Relaxed structures: MgCd3Te4

In MgCd3Te4, one Cd atom in 12 was replaced by Cu, Ga or Au. All runs used one cell of 32 atoms, in which the atoms and the lattice relaxed.

Cu substituting for Cd in MgCd3Te4 (P-43m), 1 in 12, spin-polarized, relaxed in r2SCAN:
{"group": "I-42m", "cell": {"a": 12.994, "c": 12.946}, "sites": [["Cd", "2b", 0, 0, 0.5], ["Cd", "4c", 0, 0.5, 0], ["Cd", "16j", 0.002, 0.2461, 0.7545], ["Cu", "2a", 0, 0, 0], ["Mg", "8i", 0.2476, 0.2476, 0.9988], ["Te", "8i", 0.1172, 0.1172, 0.8871], ["Te", "8i", 0.127, 0.127, 0.3755], ["Te", "16j", 0.126, 0.3724, 0.625]]}

Cu substituting for Cd in MgCd3Te4 (P-43m), 1 in 12, spin-polarized, relaxed in PBEsol (doubtful):
{"group": "I-42m", "cell": {"a": 12.87, "c": 12.831}, "sites": [["Cd", "2b", 0, 0, 0.5], ["Cd", "4c", 0, 0.5, 0], ["Cd", "16j", 0.0025, 0.246, 0.7545], ["Cu", "2a", 0, 0, 0], ["Mg", "8i", 0.2471, 0.2471, 0.998], ["Te", "8i", 0.116, 0.116, 0.8866], ["Te", "8i", 0.1264, 0.1264, 0.375], ["Te", "16j", 0.1256, 0.373, 0.6255]]}

Cu substituting for Cd in MgCd3Te4 (P-43m), 1 in 12, spin-polarized, relaxed in HSE06:
{"group": "I-42m", "cell": {"a": 13.01, "c": 12.945}, "sites": [["Cd", "2b", 0, 0, 0.5], ["Cd", "4c", 0, 0.5, 0], ["Cd", "16j", 0.0016, 0.2464, 0.7546], ["Cu", "2a", 0, 0, 0], ["Mg", "8i", 0.2483, 0.2483, 0.9989], ["Te", "8i", 0.1182, 0.1182, 0.8871], ["Te", "8i", 0.1267, 0.1267, 0.3752], ["Te", "16j", 0.1258, 0.3722, 0.6249]]}

Ga substituting for Cd in MgCd3Te4 (P-43m), 1 in 12, spin-polarized, relaxed in r2SCAN (doubtful: the k-mesh, or the interpolation on it, may be too coarse):
{"group": "I-42m", "cell": {"a": 13.065, "c": 13.08}, "sites": [["Cd", "2b", 0, 0, 0.5], ["Cd", "4c", 0, 0.5, 0], ["Cd", "16j", 0.0004, 0.25, 0.2502], ["Ga", "2a", 0, 0, 0], ["Mg", "8i", 0.2493, 0.2493, 0.0001], ["Te", "8i", 0.124, 0.124, 0.8775], ["Te", "8i", 0.1268, 0.1268, 0.3767], ["Te", "16j", 0.1264, 0.3735, 0.1238]]}

Ga substituting for Cd in MgCd3Te4 (P-43m), 1 in 12, spin-polarized, relaxed in PBEsol (doubtful: the k-mesh, or the interpolation on it, may be too coarse):
{"group": "I-42m", "cell": {"a": 12.954, "c": 12.96}, "sites": [["Cd", "2b", 0, 0, 0.5], ["Cd", "4c", 0, 0.5, 0], ["Cd", "16j", 0.0005, 0.25, 0.2502], ["Ga", "2a", 0, 0, 0], ["Mg", "8i", 0.2493, 0.2493, 0], ["Te", "8i", 0.1233, 0.1233, 0.877], ["Te", "8i", 0.1262, 0.1262, 0.3761], ["Te", "16j", 0.1259, 0.3741, 0.6244]]}

Ga substituting for Cd in MgCd3Te4 (P-43m), 1 in 12, spin-polarized, relaxed in HSE06 (doubtful: the k-mesh, or the interpolation on it, may be too coarse):
{"group": "I-42m", "cell": {"a": 13.075, "c": 13.081}, "sites": [["Cd", "2b", 0, 0, 0.5], ["Cd", "4c", 0, 0.5, 0], ["Cd", "16j", 0.0004, 0.25, 0.2501], ["Ga", "2a", 0, 0, 0], ["Mg", "8i", 0.2495, 0.2495, 0.0001], ["Te", "8i", 0.124, 0.124, 0.8776], ["Te", "8i", 0.1267, 0.1267, 0.3765], ["Te", "16j", 0.1264, 0.3735, 0.6238]]}

Au substituting for Cd in MgCd3Te4 (P-43m), 1 in 12, relaxed in r2SCAN:
{"group": "I-42m", "cell": {"a": 13.096, "c": 12.877}, "sites": [["Au", "2a", 0, 0, 0], ["Cd", "2b", 0, 0, 0.5], ["Cd", "4c", 0, 0.5, 0], ["Cd", "16j", 0.0013, 0.2478, 0.7548], ["Mg", "8i", 0.2482, 0.2482, 0.4995], ["Te", "8i", 0.1243, 0.1243, 0.8844], ["Te", "8i", 0.1252, 0.1252, 0.3735], ["Te", "16j", 0.1254, 0.3724, 0.6245]]}

Au substituting for Cd in MgCd3Te4 (P-43m), 1 in 12, relaxed in PBEsol:
{"group": "I-42m", "cell": {"a": 12.917, "c": 12.891}, "sites": [["Au", "2a", 0, 0, 0], ["Cd", "2b", 0, 0, 0.5], ["Cd", "4c", 0, 0.5, 0], ["Cd", "16j", 0.0019, 0.2482, 0.7519], ["Mg", "8i", 0.249, 0.249, 0.9989], ["Te", "8i", 0.1219, 0.1219, 0.8802], ["Te", "8i", 0.1258, 0.1258, 0.3749], ["Te", "16j", 0.1258, 0.374, 0.1247]]}

Au substituting for Cd in MgCd3Te4 (P-43m), 1 in 12, relaxed in HSE06:
{"group": "I-42m", "cell": {"a": 13.102, "c": 12.885}, "sites": [["Au", "2a", 0, 0, 0], ["Cd", "2b", 0, 0, 0.5], ["Cd", "4c", 0, 0.5, 0], ["Cd", "16j", 0.0012, 0.2479, 0.7546], ["Mg", "8i", 0.2483, 0.2483, 0.4994], ["Te", "8i", 0.1243, 0.1243, 0.8844], ["Te", "8i", 0.1252, 0.1252, 0.3736], ["Te", "16j", 0.1255, 0.3724, 0.6245]]}
